Relaxed structures: GaAlP2

In GaAlP2, a fraction x of the Ga atoms was replaced by In. Every composition used one cell of 12 atoms with 3 of these sites, and the atoms and the lattice relaxed.

In2GaAl3P6 (P31m), relaxed in PBE (VASP):
{"group": "P31m", "cell": {"a": 6.907, "c": 6.551}, "sites": [["Al", "3c", 0, 0.6718, 0.0017], ["Ga", "1a", 0, 0, 0.5028], ["In", "2b", "1/3", "2/3", 0.5046], ["P", "1a", 0, 0, 0.871], ["P", "2b", "1/3", "2/3", 0.8974], ["P", "3c", 0, 0.685, 0.3657]]}
